Relaxed structures: ZrTa2N4

One point defect at a time was put into ZrTa2N4: N vacancy (next to 2 Ta and 2 Zr); Ta-on-Zr antisite. The perfect cell has 42 atoms. Its lattice was held, and the atoms relaxed.

ZrTa2N4 (Cmcm), relaxed in PBEsol:
{"group": "Cmcm", "cell": {"a": 3.012, "b": 10.019, "c": 10.213}, "sites": [["N", "4a", 0, 0, 0], ["N", "4c", 0, 0.4621, 0.25], ["N", "8f", 0, 0.2745, 0.6198], ["Ta", "8f", 0, 0.3707, 0.0711], ["Zr", "4c", 0, 0.1231, 0.25]]}

A neutral N vacancy (next to 2 Ta and 2 Zr) in ZrTa2N4 (Cmcm), 42-atom cell, relaxed in r2SCAN:
{"group": "Amm2", "cell": {"a": 10.267, "b": 9.077, "c": 10.078}, "sites": [["N", "2b", 0.5, 0, 0.8719], ["N", "4c", 0.1307, 0, 0.06], ["N", "4c", 0.2519, 0, 0.3311], ["N", "4c", 0.3652, 0, 0.607], ["N", "4d", 0, 0.1598, 0.3005], ["N", "4e", 0.5, 0.1685, 0.3725], ["N", "8f", 0.1325, 0.169, 0.5599], ["N", "8f", 0.24, 0.1647, 0.8343], ["N", "8f", 0.3671, 0.1663, 0.1073], ["Ta", "4c", 0.1701, 0, 0.7042], ["Ta", "4c", 0.3198, 0, 0.9601], ["Ta", "8f", 0.1728, 0.1663, 0.2034], ["Ta", "8f", 0.3189, 0.1682, 0.4614], ["Zr", "2a", 0, 0, 0.4663], ["Zr", "2b", 0.5, 0, 0.2111], ["Zr", "4d", 0, 0.1663, 0.9527], ["Zr", "4e", 0.5, 0.1671, 0.7071]]}

A neutral N vacancy (next to 2 Ta and 2 Zr) in ZrTa2N4 (Cmcm), 42-atom cell, relaxed in PBEsol:
{"group": "Amm2", "cell": {"a": 10.213, "b": 9.037, "c": 10.019}, "sites": [["N", "2b", 0.5, 0, 0.8723], ["N", "4c", 0.1294, 0, 0.059], ["N", "4c", 0.2506, 0, 0.3317], ["N", "4c", 0.3684, 0, 0.608], ["N", "4d", 0, 0.1612, 0.3003], ["N", "4e", 0.5, 0.1682, 0.3733], ["N", "8f", 0.1296, 0.1686, 0.5595], ["N", "8f", 0.2427, 0.165, 0.8337], ["N", "8f", 0.3685, 0.1662, 0.1081], ["Ta", "4c", 0.1797, 0, 0.701], ["Ta", "4c", 0.3198, 0, 0.9611], ["Ta", "8f", 0.1741, 0.1665, 0.2026], ["Ta", "8f", 0.3176, 0.1678, 0.4622], ["Zr", "2a", 0, 0, 0.4639], ["Zr", "2b", 0.5, 0, 0.2121], ["Zr", "4d", 0, 0.1674, 0.9524], ["Zr", "4e", 0.5, 0.1678, 0.709]]}

A neutral Ta-on-Zr antisite in ZrTa2N4 (Cmcm), 42-atom cell, relaxed in r2SCAN:
{"group": "Amm2", "cell": {"a": 10.267, "b": 9.077, "c": 10.078}, "sites": [["N", "2a", 0, 0, 0.8087], ["N", "2b", 0.5, 0, 0.8706], ["N", "4c", 0.1337, 0, 0.0597], ["N", "4c", 0.2556, 0, 0.326], ["N", "4c", 0.3672, 0, 0.6046], ["N", "4d", 0, 0.1514, 0.315], ["N", "4e", 0.5, 0.1682, 0.3714], ["N", "8f", 0.132, 0.1624, 0.5576], ["N", "8f", 0.245, 0.1668, 0.8325], ["N", "8f", 0.367, 0.1674, 0.1046], ["Ta", "2a", 0, 0, 0.4741], ["Ta", "4c", 0.1678, 0, 0.7029], ["Ta", "4c", 0.3213, 0, 0.9603], ["Ta", "8f", 0.1672, 0.1661, 0.2028], ["Ta", "8f", 0.3215, 0.167, 0.4586], ["Zr", "2b", 0.5, 0, 0.2088], ["Zr", "4d", 0, 0.169, 0.9612], ["Zr", "4e", 0.5, 0.1666, 0.7058]]}

A neutral Ta-on-Zr antisite in ZrTa2N4 (Cmcm), 42-atom cell, relaxed in PBEsol:
{"group": "Amm2", "cell": {"a": 10.213, "b": 9.037, "c": 10.019}, "sites": [["N", "2a", 0, 0, 0.8051], ["N", "2b", 0.5, 0, 0.8726], ["N", "4c", 0.1306, 0, 0.059], ["N", "4c", 0.2577, 0, 0.3253], ["N", "4c", 0.3684, 0, 0.6068], ["N", "4d", 0, 0.1509, 0.3109], ["N", "4e", 0.5, 0.1688, 0.373], ["N", "8f", 0.1292, 0.1629, 0.5568], ["N", "8f", 0.2446, 0.1669, 0.8333], ["N", "8f", 0.3685, 0.1672, 0.1067], ["Ta", "2a", 0, 0, 0.471], ["Ta", "4c", 0.1717, 0, 0.7019], ["Ta", "4c", 0.3198, 0, 0.9612], ["Ta", "8f", 0.1722, 0.1665, 0.2017], ["Ta", "8f", 0.3203, 0.1666, 0.46], ["Zr", "2b", 0.5, 0, 0.2113], ["Zr", "4d", 0, 0.1689, 0.957], ["Zr", "4e", 0.5, 0.1668, 0.7079]]}
